Cubic NaAgLiRhH6 from first principles

This crystal was built from Na2LiRhH6 (Fm-3m) by replacing 50% of the Na by Ag in an ordered pattern.

We optimised the atoms and lattice with plane-wave r2SCAN in our DFT code, keeping the symmetry. We then ran the hybrid HSE06 (VASP) on the result. For comparison we relaxed it with PBEsol (VASP).

Computing times, on virtual CPUs of a shared AMD EPYC server
Method | k-points | One run
r2SCAN (our DFT code) | 6×6×6 | 16 s on 1 CPU
PBEsol (VASP) | 6×6×6 | not given
r2SCAN+D3(BJ)-ATM (our DFT code) | 6×6×6 | 11 s on 1 CPU
HSE06 (VASP) | 4×4×4 | not given
HISS (our DFT code) | 4×4×4 | 32 s on 1 CPU
RPA@r2SCAN (VASP) | n/a | not given
PBEsol+DMFT (w2dynamics) | 14×14×14 | not given
One run is the wall time to compute the 10-atom cell from scratch, at fixed geometry with those k-points, plus any analysis of its bands, orbitals and charges, which differs between methods. The RPA's time for a cell covers about twenty starts of its program, on the primitive cell and several k-meshes, which count as one run. DMFT's k-points and times are for primitive cells, which can have fewer atoms, and one run covers its bands and all the iterations of its loop.

A machine-learned potential finds that this structure, once disturbed, distorts and gains at least 10 meV per atom.

Property | r2SCAN | HSE06 | PBEsol
Band gap (eV) | 2.93 | 3.68 | 2.47
Formation energy (eV/atom) | −0.236 | n/a | −0.222
Volume per atom (Å³) | 8.90 | n/a | 8.64
Mean static permittivity | 13.6 | n/a | 13.6
Bulk modulus (GPa) | n/a | n/a | 61
Harmonic-mean electron mass (m_e) | 0.863 | n/a | 0.835

In r2SCAN the gap is indirect; the valence edge is mainly H s and Ag d; the conduction edge is mainly Rh d, Li s and H s. Dynamical mean-field theory (PBEsol+DMFT in w2dynamics; U = 4.5 eV and J = 0.67 eV on Rh d) describes the paramagnet at 600 K. Such results depend on U and J, and a gap is typically 0.6 eV off. The paramagnet is an insulator, whose states are 6% Rh d just below the gap and 29% just above. It has a gap of about 2.4 eV and no large unscreened d moment.

At 0 K, r2SCAN finds it unstable, with imaginary vibration at the zone centre (down to 297i cm⁻¹). The RPA's numerical error is about 5 meV per atom in a crystal with a clear gap and 15 in one without, or at times three times that, so it doesn't resolve smaller differences. In RPA@r2SCAN (VASP), at the r2SCAN geometry, this crystal's formation energy from the elements is −0.165 eV/atom.

The crystal is cubic (F-43m). Its primitive cell in fractional coordinates:
a, b, c = 5.011, 5.011, 5.011 Å; α, β, γ = 60°, 60°, 60°
H 0.7323 0.2677 0.2677
H 0.2677 0.7323 0.7323
H 0.2677 0.7323 0.2677
H 0.7323 0.2677 0.7323
H 0.2677 0.2677 0.7323
H 0.7323 0.7323 0.2677
Li 0 0 0
Ag 0.25 0.25 0.25
Na 0.75 0.75 0.75
Rh 0.5 0.5 0.5

Li has 6 H at 1.90 Å.